Relaxed structures: ZrGa2

The amount of Zn in ZrGa2 was varied, by putting it in place of one Ga atom (site 2 of 3) in cells of 36, 24 and 12 atoms. In each cell the atoms and the lattice relaxed.

Zn substituting for Ga (site 2 of 3) in ZrGa2 (Cmmm), 4.17% Zn, relaxed in PBE (GPAW):
{"group": "Cmmm", "cell": {"a": 12.02, "b": 12.995, "c": 8.289}, "sites": [["Ga", "2d", 0, 0, 0.5], ["Ga", "4g", 0.1648, 0.5, 0], ["Ga", "4h", 0.1696, 0.5, 0.5], ["Ga", "4i", 0, 0.3219, 0], ["Ga", "4j", 0, 0.3238, 0.5], ["Ga", "4l", 0, 0.5, 0.2524], ["Ga", "8o", 0.1641, 0, 0.2438], ["Ga", "8p", 0.1652, 0.177, 0], ["Ga", "8q", 0.1669, 0.1781, 0.5], ["Zn", "2a", 0, 0, 0], ["Zr", "8n", 0, 0.1522, 0.2525], ["Zr", "16r", 0.1673, 0.3504, 0.2496]]}

Zn substituting for Ga (site 2 of 3) in ZrGa2 (Cmmm), 6.25% Zn, relaxed in PBE (GPAW):
{"group": "C2/m", "cell": {"a": 9.22, "b": 12.966, "c": 8.008, "beta": 115.71}, "sites": [["Ga", "2a", 0, 0, 0], ["Ga", "4g", 0, 0.3208, 0], ["Ga", "4h", 0, 0.3218, 0.5], ["Ga", "4i", 0.0012, 0.5, 0.7503], ["Ga", "4i", 0.2452, 0, 0.3758], ["Ga", "4i", 0.2462, 0, 0.87], ["Ga", "8j", 0.0006, 0.1753, 0.7475], ["Zn", "2c", 0, 0, 0.5], ["Zr", "8j", 0.2473, 0.3482, 0.3736], ["Zr", "8j", 0.2498, 0.3503, 0.875]]}

Zn substituting for Ga (site 2 of 3) in ZrGa2 (Cmmm), 12.5% Zn, relaxed in PBE (GPAW):
{"group": "C2/m", "cell": {"a": 7.989, "b": 8.305, "c": 6.785, "beta": 107.09}, "sites": [["Ga", "2b", 0, 0.5, 0], ["Ga", "4e", 0.25, 0.25, 0], ["Ga", "4i", 0.1573, 0, 0.6474], ["Ga", "4i", 0.1668, 0.5, 0.6481], ["Zn", "2a", 0, 0, 0], ["Zr", "8j", 0.0761, 0.2539, 0.3039]]}
